Crystal record: CoPt2Al4 (P2/m)

CoPt2Al4 was built from Rh3Al4 (R-3m) by replacing Rh by Pt, then replacing 33.3% of the Pt by Co in an ordered pattern.

The geometry is from r2SCAN (VASP, 450 eV cutoff) under symmetry constraints. Single-point runs followed with GAM (VASP). Values from the machine-learned potential PET-OMat-S follow a separate relaxation.

Computing times, on virtual CPUs of a shared Intel Xeon server
Method | k-points | One run
r2SCAN (VASP) | 10×7×6 | 3.5 min on 16 CPUs
GAM (VASP) | 10×7×6 | 4.1 min on 4 CPUs
PET-OMat-S | n/a | under 1 s on 1 CPU
One run is the wall time to compute the 14-atom cell from scratch, at fixed geometry with those k-points, plus any analysis of its bands, orbitals and charges, which differs between methods.

The properties listed below are for a state with no moment on Co. GAM is a nonseparable gradient functional of the Minnesota family, made for molecules, including those with transition metals. The density of states is a broadened average over interpolated bands, and can be 20% or more from the value at the Fermi level itself. The k-mesh alone changes the proportions of a cell here by 4.0%, so axial ratios and single lattice constants are uncertain by about that much.

Formation energy (eV/atom): r2SCAN gives −0.845, PET-OMat-S gives −0.803
Volume per atom (Å³): r2SCAN gives 14.39, PET-OMat-S gives 14.75
Bulk modulus (GPa): PET-OMat-S gives 151
Density of states within 0.4 eV of E_F (states/eV per atom): r2SCAN gives 0.20, GAM gives 0.26

It has no band gap in r2SCAN, and the states at the Fermi level are mainly Co d and Pt d. The force field EAM has no result, as it relaxes the crystal to another structure.

At 0 K, PET-OMat-S finds no imaginary vibration in a supercell of 28 atoms. Its r2SCAN energy of mixing from Pt3Al4 and Co3Al4 in the R-3m structure is −10 meV/atom.

The crystal is monoclinic, P2/m (No. 10), with a = 7.149 Å, b = 4.152 Å, c = 7.233 Å, β = 110.2°. Its sites are Al 2m (0.384, 0, 0.140), 2n (0.598, 1/2, 0.375), 2n (0.852, 1/2, 0.108), 2m (0.160, 0, 0.379); Pt 1a (0, 0, 0), 1f (0, 1/2, 1/2), 2m (0.248, 0, 0.748); Co 2n (0.235, 1/2, 0.248).